Relaxed structures: Pb5CdSe3Te3

In Pb5CdSe3Te3, one Pb atom in 10 (site 3 of 5) was replaced by Al, Sb or Au. All runs used one cell of 24 atoms, in which the atoms and the lattice relaxed.

Pb5CdSe3Te3 (Pmm2), relaxed in r2SCAN:
{"group": "Pmm2", "cell": {"a": 4.438, "b": 6.298, "c": 13.428}, "sites": [["Cd", "1c", 0.5, 0, 0.1426], ["Pb", "1b", 0, 0.5, 0.0059], ["Pb", "1b", 0, 0.5, 0.3439], ["Pb", "1b", 0, 0.5, 0.6586], ["Pb", "1c", 0.5, 0, 0.4963], ["Pb", "1c", 0.5, 0, 0.8247], ["Se", "1a", 0, 0, 0.016], ["Se", "1a", 0, 0, 0.673], ["Se", "1d", 0.5, 0.5, 0.5048], ["Te", "1a", 0, 0, 0.3248], ["Te", "1d", 0.5, 0.5, 0.175], ["Te", "1d", 0.5, 0.5, 0.8343]]}

Pb5CdSe3Te3 (Pmm2), relaxed in PBEsol:
{"group": "Pmm2", "cell": {"a": 4.384, "b": 6.217, "c": 13.156}, "sites": [["Cd", "1a", 0, 0, 0.151], ["Pb", "1a", 0, 0, 0.5022], ["Pb", "1a", 0, 0, 0.8337], ["Pb", "1d", 0.5, 0.5, 0.0049], ["Pb", "1d", 0.5, 0.5, 0.3443], ["Pb", "1d", 0.5, 0.5, 0.6583], ["Se", "1b", 0, 0.5, 0.5022], ["Se", "1c", 0.5, 0, 0.0113], ["Se", "1c", 0.5, 0, 0.6695], ["Te", "1b", 0, 0.5, 0.1729], ["Te", "1b", 0, 0.5, 0.8316], ["Te", "1c", 0.5, 0, 0.3181]]}

Al substituting for Pb (site 3 of 5) in Pb5CdSe3Te3 (Pmm2), 1 in 10, relaxed in r2SCAN:
24
Lattice="-4.4072 6.2189 0 -4.4072 -6.2189 0 -4.4072 0 13.2388" pbc="T T T"
Pb -6.611 0 2.21
Pb -2.204 0 2.21
Te -6.632 -3.109 2.281
Te -6.59 3.109 2.281
Se -8.814 -0.013 4.34
Se -4.407 0.013 4.34
Pb -4.407 3.109 4.494
Pb -4.407 -3.109 4.556
Pb -11.018 0 6.626
Pb -6.611 0 6.626
Se -6.345 -3.109 6.867
Se -6.877 3.109 6.867
Al -8.814 3.109 8.561
Pb -8.814 -3.109 8.718
Te -4.407 -0.21 8.944
Te -8.814 0.21 8.944
Te -6.521 -3.109 10.857
Te -6.7 3.109 10.857
Cd -11.018 0 11.23
Cd -6.611 0 11.23
Pb -8.814 -3.109 13.024
Se -8.814 -0.013 13.061
Se -4.407 0.013 13.061
Pb -8.814 3.109 13.159

Al substituting for Pb (site 3 of 5) in Pb5CdSe3Te3 (Pmm2), 1 in 10, relaxed in PBEsol:
24
Lattice="-4.3561 6.1422 0 -4.3561 -6.1422 0 -4.3561 0 12.988" pbc="T T T"
Pb -6.534 0 2.104
Pb -2.178 0 2.104
Te -6.557 -3.071 2.243
Te -6.511 3.071 2.243
Se -8.712 -0.012 4.268
Se -4.356 0.012 4.268
Pb -4.356 -3.071 4.471
Pb -4.356 3.071 4.485
Pb -6.534 0 6.45
Pb -2.178 0 6.45
Se -6.261 -3.071 6.757
Se -6.808 3.071 6.757
Pb -8.712 -3.071 8.503
Al -8.712 3.071 8.504
Te -4.356 -0.195 8.804
Te -8.712 0.195 8.804
Te -6.427 -3.071 10.626
Te -6.641 3.071 10.626
Cd -10.89 0 10.967
Cd -6.534 0 10.967
Pb -8.712 -3.071 12.842
Se -8.712 -0.011 12.832
Se -4.356 0.011 12.832
Pb -8.712 3.071 12.925

Sb substituting for Pb (site 3 of 5) in Pb5CdSe3Te3 (Pmm2), 1 in 10, relaxed in r2SCAN:
24
Lattice="-4.376 6.2836 0 -4.376 -6.2836 0 -4.376 0 13.4923" pbc="T T T"
Te -6.554 -3.142 2.229
Te -6.574 3.142 2.229
Pb -6.564 0 2.323
Pb -2.188 0 2.323
Se -8.752 -0.01 4.402
Se -4.376 0.01 4.402
Pb -4.376 -3.142 4.649
Pb -4.376 3.142 4.66
Se -6.513 -3.142 6.735
Se -6.615 3.142 6.735
Pb -10.94 0 6.767
Pb -6.564 0 6.767
Pb -8.752 -3.142 8.844
Sb -8.752 3.142 8.983
Te -8.752 0.045 9.094
Te -4.376 -0.045 9.094
Te -6.503 -3.142 11.065
Te -6.625 3.142 11.065
Cd -10.94 0 11.522
Cd -6.564 0 11.522
Se -8.752 -0.012 13.288
Se -4.376 0.012 13.288
Pb -8.752 -3.142 13.45
Pb -8.752 3.142 13.455

Sb substituting for Pb (site 3 of 5) in Pb5CdSe3Te3 (Pmm2), 1 in 10, relaxed in PBEsol:
24
Lattice="-4.3319 6.1909 0 -4.3319 -6.1909 0 -4.3319 0 13.2365" pbc="T T T"
Pb -6.498 0 2.161
Pb -2.166 0 2.161
Te -6.508 -3.095 2.252
Te -6.488 3.095 2.252
Se -8.664 -0.009 4.353
Se -4.332 0.009 4.353
Pb -4.332 -3.095 4.538
Pb -4.332 3.095 4.575
Pb -6.498 0 6.556
Pb -2.166 0 6.556
Se -6.413 -3.095 6.681
Se -6.582 3.095 6.681
Pb -8.664 -3.095 8.676
Sb -8.664 3.095 8.751
Te -4.332 -0.059 8.979
Te -8.664 0.059 8.979
Te -6.457 -3.095 10.906
Te -6.539 3.095 10.906
Cd -10.83 0 11.216
Cd -6.498 0 11.216
Se -8.664 -0.01 13.086
Se -4.332 0.01 13.086
Pb -8.664 -3.095 13.192
Pb -8.664 3.095 13.199

Au substituting for Pb (site 3 of 5) in Pb5CdSe3Te3 (Pmm2), 1 in 10, relaxed in r2SCAN:
24
Lattice="-4.4207 6.1597 0 -4.4207 -6.1597 0 -4.4207 0 13.3916" pbc="T T T"
Te -6.606 -3.08 2.147
Te -6.657 3.08 2.147
Pb -6.631 0 2.341
Pb -2.21 0 2.341
Se -8.841 -0.002 4.387
Se -4.421 0.002 4.387
Pb -4.421 -3.08 4.641
Pb -4.421 3.08 4.627
Se -6.638 -3.08 6.62
Se -6.624 3.08 6.62
Pb -11.052 0 6.745
Pb -6.631 0 6.745
Pb -8.841 -3.08 8.744
Te -4.421 -0.262 9.045
Te -8.841 0.262 9.045
Au -8.841 3.08 9.154
Te -6.622 -3.08 10.955
Te -6.641 3.08 10.955
Cd -11.052 0 11.455
Cd -6.631 0 11.455
Pb -8.841 -3.08 13.244
Se -8.841 0.001 13.193
Se -4.421 -0.001 13.193
Pb -8.841 3.08 13.295

Au substituting for Pb (site 3 of 5) in Pb5CdSe3Te3 (Pmm2), 1 in 10, relaxed in PBEsol:
24
Lattice="-4.3464 6.0989 0 -4.3464 -6.0989 0 -4.3464 0 13.0848" pbc="T T T"
Te -6.49 -3.049 2.186
Pb -6.52 0 2.166
Pb -2.173 0 2.166
Te -6.549 3.049 2.186
Se -8.693 -0.012 4.314
Se -4.346 0.012 4.314
Pb -4.346 -3.049 4.539
Pb -4.346 3.049 4.575
Pb -6.52 0 6.51
Pb -2.173 0 6.51
Se -6.446 -3.049 6.609
Se -6.593 3.049 6.609
Pb -8.693 -3.049 8.583
Au -8.693 3.049 8.742
Te -4.346 -0.236 8.877
Te -8.693 0.236 8.877
Te -6.434 -3.049 10.724
Te -6.605 3.049 10.724
Cd -10.866 0 11.075
Cd -6.52 0 11.075
Pb -8.693 -3.049 12.911
Se -8.693 -0.005 12.934
Se -4.346 0.005 12.934
Pb -8.693 3.049 13.047
